Relaxed structures: CuC2N2S2

In a sheet of CuC2N2S2, one Cu atom in 5 was replaced by Li, Fe or Sb. All runs used one cell of 35 atoms, in which the atoms and the in-plane lattice relaxed.

A sheet of CuC2N2S2, relaxed in LDA:
35
Lattice="-9.1308 5.3839 0 -0.1596 -10.2542 0 0 0 16.4234" pbc="T T F"
S -0.504 -6.012 6.594
S -4.188 -5.909 6.594
S -2.266 -0.834 6.594
S -5.95 -0.731 6.594
S -7.713 4.448 6.594
C -0.286 -7.568 6.985
C -3.971 -7.465 6.985
C -2.049 -2.389 6.985
C -5.733 -2.287 6.985
C -7.495 2.892 6.985
N -1.844 -3.517 7.243
N -5.528 -3.414 7.243
N -9.213 -3.312 7.243
N -3.606 1.661 7.243
N -7.291 1.764 7.243
Cu -1.922 -5.076 8.212
Cu -5.606 -4.973 8.212
Cu 0 0 8.212
Cu -3.684 0.103 8.212
Cu -7.369 0.205 8.212
N -2 -6.634 9.18
N -5.684 -6.532 9.18
N -0.078 -1.559 9.18
N -3.762 -1.456 9.18
N -7.446 -1.353 9.18
C -1.795 -7.762 9.439
C -3.557 -2.584 9.439
C -7.242 -2.481 9.439
C -5.32 2.595 9.439
C -9.004 2.698 9.439
S -1.578 -9.318 9.829
S -3.34 -4.139 9.829
S -7.024 -4.037 9.829
S -5.103 1.039 9.829
S -8.787 1.142 9.829

A sheet of CuC2N2S2, relaxed in r2SCAN:
35
Lattice="-9.6699 5.3391 0 -0.3015 -10.3935 0 0 0 16.4234" pbc="T T F"
S -4.614 -6.079 6.546
S -0.686 -6.136 6.546
S -6.428 -0.854 6.546
S -2.5 -0.911 6.546
S -8.241 4.372 6.546
C -0.439 -7.688 6.954
C -4.367 -7.631 6.954
C -2.252 -2.463 6.954
C -6.18 -2.406 6.954
C -7.994 2.819 6.954
N -2.032 -3.586 7.209
N -9.889 -3.472 7.209
N -5.96 -3.529 7.209
N -3.846 1.639 7.209
N -7.774 1.696 7.209
Cu -2.115 -5.168 8.212
Cu -6.043 -5.111 8.212
Cu 0 0 8.212
Cu -7.857 0.114 8.212
Cu -3.928 0.057 8.212
N -2.198 -6.751 9.214
N -6.126 -6.694 9.214
N -0.083 -1.583 9.214
N -7.939 -1.469 9.214
N -4.011 -1.526 9.214
C -1.978 -7.874 9.47
C -7.72 -2.591 9.47
C -3.791 -2.648 9.47
C -9.533 2.634 9.47
C -5.605 2.577 9.47
S -1.73 -9.426 9.878
S -3.544 -4.201 9.878
S -7.472 -4.144 9.878
S -5.357 1.025 9.878
S -9.285 1.081 9.878

Li substituting for Cu in a sheet of CuC2N2S2, 1 in 5, relaxed in LDA:
35
Lattice="-9.082 5.3721 0 -0.1931 -10.2921 0 0 0 16.4234" pbc="T T F"
S -7.519 4.348 6.426
S -4.14 -5.962 6.584
S -0.554 -5.937 6.574
S -5.962 -0.77 6.593
S -2.149 -0.781 6.742
C -0.378 -7.526 6.914
C -7.408 2.811 6.897
C -3.919 -7.501 7.038
C -5.768 -2.339 6.951
C -1.984 -2.35 7.1
N -0.227 -8.653 7.185
N -5.58 -3.478 7.169
N -7.28 1.689 7.224
N -1.824 -3.495 7.305
N -3.53 1.674 7.342
Cu -5.793 -5.097 8.015
Li 0 0 8.212
Cu -7.379 0.132 8.167
Cu -1.896 -5.052 8.257
Cu -3.482 0.177 8.408
N -5.745 -6.594 9.081
N -7.451 -1.425 9.118
N -1.995 -6.609 9.199
N -9.048 3.733 9.238
C -7.292 -2.57 9.324
N -3.695 -1.442 9.254
C -5.356 2.581 9.386
C -1.867 -7.731 9.526
C -3.508 -2.581 9.473
C -8.897 2.606 9.509
S -7.126 -4.139 9.682
S -3.313 -4.15 9.831
S -8.721 1.017 9.849
S -5.135 1.042 9.839
S -1.756 -9.268 9.997

Li substituting for Cu in a sheet of CuC2N2S2, 1 in 5, relaxed in r2SCAN:
35
Lattice="-9.7415 5.3642 0 -0.3014 -10.4362 0 0 0 16.4234" pbc="T T F"
S -8.06 4.277 6.395
S -6.53 -0.89 6.544
S -4.611 -6.107 6.551
S -0.744 -6.043 6.556
S -2.405 -0.843 6.677
C -0.51 -7.625 6.926
C -6.296 -2.457 6.918
C -7.938 2.745 6.882
C -4.34 -7.643 7.005
C -2.215 -2.41 7.048
N -6.086 -3.589 7.138
N -0.323 -8.745 7.194
N -7.801 1.621 7.196
N -2.042 -3.551 7.257
N -3.803 1.682 7.292
Cu -6.256 -5.222 8.05
Cu -2.118 -5.132 8.237
Li 0 0 8.212
Cu -7.925 0.06 8.187
Cu -3.787 0.15 8.374
N -6.24 -6.754 9.131
N -2.242 -6.693 9.228
N -8.001 -1.521 9.167
N -9.72 3.673 9.23
N -3.957 -1.483 9.286
C -7.828 -2.662 9.376
C -5.703 2.571 9.418
C -2.105 -7.817 9.542
C -3.747 -2.615 9.506
C -9.533 2.553 9.498
S -7.638 -4.229 9.747
S -3.512 -4.182 9.879
S -9.299 0.971 9.867
S -5.432 1.035 9.873
S -1.983 -9.349 10.028

Fe substituting for Cu in a sheet of CuC2N2S2, 1 in 5, spin-polarized, not the ground state, relaxed in LDA:
35
Lattice="-8.8993 5.2706 0 -0.2613 -10.2086 0 0 0 16.4234" pbc="T T F"
S -8.987 -0.844 6.198
S -3.846 -5.913 6.377
S -5.262 -0.799 6.611
S -1.464 -0.766 6.641
C -8.988 -2.356 6.744
C -3.912 -7.47 6.831
C -1.606 -2.371 6.931
S -7.457 -5.78 7.007
C -5.454 -2.338 7.051
N -1.753 -3.51 7.15
N -9.025 -3.436 7.218
N -3.717 1.619 7.169
N -5.633 -3.465 7.339
C -7.259 2.826 7.372
Cu -1.875 -5.302 7.485
N -7.311 1.696 7.67
Cu -3.707 0.058 8.119
Fe -0.011 0.003 8.221
Cu -5.476 -4.99 8.324
N -1.871 -6.628 8.774
Cu -7.308 0.369 8.958
C -1.924 -7.758 9.071
N -3.55 -1.468 9.103
N -0.158 -1.496 9.225
N -5.465 -6.552 9.273
N -7.43 -1.422 9.292
C -3.73 -2.594 9.392
S -1.727 0.848 9.436
C -7.577 -2.561 9.512
C -5.27 2.537 9.612
C -0.196 -2.576 9.699
S -7.719 -4.166 9.802
S -3.922 -4.132 9.832
S -5.337 0.98 10.065
S -0.197 -4.089 10.244
